Relaxed structures: SnSTe

In SnSTe, one Te atom in 8 was replaced by As, Se or I. All runs used one cell of 24 atoms, in which the atoms and the lattice relaxed.

SnSTe (I41md), relaxed in PBEsol:
{"group": "I4_1md", "cell": {"a": 7.59, "c": 11.15}, "sites": [["S", "8b", 0, 0.2628, 0.1222], ["Sn", "8b", 0, 0.2435, 0.884], ["Te", "8b", 0, 0.306, 0.6188]]}

SnSTe (I41md), relaxed in HSE06 (doubtful: this method may have relaxed the cell to another structure than the given one):
{"group": "I4_1md", "cell": {"a": 7.838, "c": 11.214}, "sites": [["S", "8b", 0, 0.2764, 0.1214], ["Sn", "8b", 0, 0.2432, 0.8804], ["Te", "8b", 0, 0.2654, 0.6232]]}

As substituting for Te in SnSTe (I41md), 1 in 8, relaxed in PBEsol:
24
Lattice="0 -8.2621 -0.0737 -7.5503 0 0 0 -0.1211 -10.3139" pbc="T T T"
S 0 -6.481 -9.398
As -3.775 -4.927 -9.432
Sn -5.715 -0.115 -9.205
Sn -1.836 -0.115 -9.205
S 0 -1.873 -9.053
Te -3.775 -2.355 -8.656
Sn 0 -6.057 -6.751
S -5.785 -4.14 -6.568
S -1.766 -4.14 -6.568
Sn 0 -2.133 -6.409
Te -5.229 -8.065 -6.296
Te -2.321 -8.065 -6.296
S -3.775 -6.108 -4.049
Sn -5.64 -4.327 -3.999
Sn -1.91 -4.327 -3.999
S -3.775 -2.486 -3.985
Te 0 -6.562 -3.746
Te 0 -2.267 -3.161
Sn -3.775 -6.687 -1.56
S -5.615 -0.241 -1.569
S -1.935 -0.241 -1.569
Sn -3.775 -2.091 -1.428
Te -5.74 -4.267 -0.836
Te -1.81 -4.267 -0.836

Se substituting for Te in SnSTe (I41md), 1 in 8, relaxed in PBEsol:
24
Lattice="0 -7.6625 -0.0127 -7.504 0 0 0 -0.0187 -11.0806" pbc="T T T"
Se -3.752 -5.69 -9.802
Sn -5.616 -0.018 -9.78
Sn -1.888 -0.018 -9.78
S 0 -5.892 -9.688
Te -3.752 -2.265 -9.688
S 0 -1.801 -9.658
Sn 0 -5.672 -7.039
Sn 0 -1.972 -7.02
Te -5.223 -7.644 -6.871
Te -2.281 -7.644 -6.871
S -5.708 -3.824 -6.899
S -1.796 -3.824 -6.899
Sn -5.589 -3.849 -4.248
Sn -1.915 -3.849 -4.248
Te 0 -6.179 -4.076
S -3.752 -5.64 -4.12
S -3.752 -2.033 -4.148
Te 0 -1.52 -4.063
Sn -3.752 -1.817 -1.507
S -5.555 -7.639 -1.368
S -1.949 -7.639 -1.368
Sn -3.752 -5.794 -1.433
Te -5.979 -3.807 -1.281
Te -1.525 -3.807 -1.281

Se substituting for Te in SnSTe (I41md), 1 in 8, relaxed in HSE06 (doubtful: this method may have relaxed the cell to another structure than the given one):
24
Lattice="0 -7.8267 -0.0471 -7.7923 0 0 0 -0.0687 -11.1221" pbc="T T T"
Sn -5.866 -7.88 -9.854
Sn -1.926 -7.88 -9.854
Se -3.896 -6.003 -9.893
S 0 -6.129 -9.758
Te -3.896 -2.168 -9.69
S 0 -1.807 -9.692
Sn 0 -5.822 -7.06
Te -5.709 -7.82 -6.985
Te -2.083 -7.82 -6.985
Sn 0 -2.022 -7.048
S -6.037 -3.923 -6.936
S -1.755 -3.923 -6.936
Te 0 -6.02 -4.168
Sn -5.795 -3.935 -4.244
Sn -1.997 -3.935 -4.244
Te 0 -1.845 -4.159
S -3.896 -5.687 -4.148
S -3.896 -2.176 -4.139
Sn -3.896 -5.943 -1.451
Sn -3.896 -1.929 -1.444
Te -5.968 -3.935 -1.349
Te -1.824 -3.935 -1.349
S -5.656 -0.016 -1.345
S -2.136 -0.016 -1.345

I substituting for Te in SnSTe (I41md), 1 in 8, relaxed in PBEsol:
24
Lattice="0 -7.8814 0.0069 -7.4736 0 0 0 0.0106 -11.1056" pbc="T T T"
Sn -5.668 -0.075 -9.793
Sn -1.805 -0.075 -9.793
S 0 -6.105 -9.748
Te -3.737 -2.209 -9.66
S 0 -1.879 -9.663
I -3.737 -5.563 -9.593
Sn 0 -5.766 -7.048
Sn 0 -2.021 -6.978
Te -5.249 -7.825 -6.858
Te -2.225 -7.825 -6.858
S -5.684 -3.889 -6.908
S -1.789 -3.889 -6.908
S -3.737 -5.743 -4.227
Sn -5.605 -3.938 -4.247
Sn -1.869 -3.938 -4.247
Te 0 -6.186 -4.137
S -3.737 -2.137 -4.137
Te 0 -1.696 -4.068
Sn -3.737 -6.002 -1.615
Sn -3.737 -1.892 -1.488
Te -5.973 -3.958 -1.286
Te -1.5 -3.958 -1.286
S -5.529 0.002 -1.323
S -1.945 0.002 -1.323
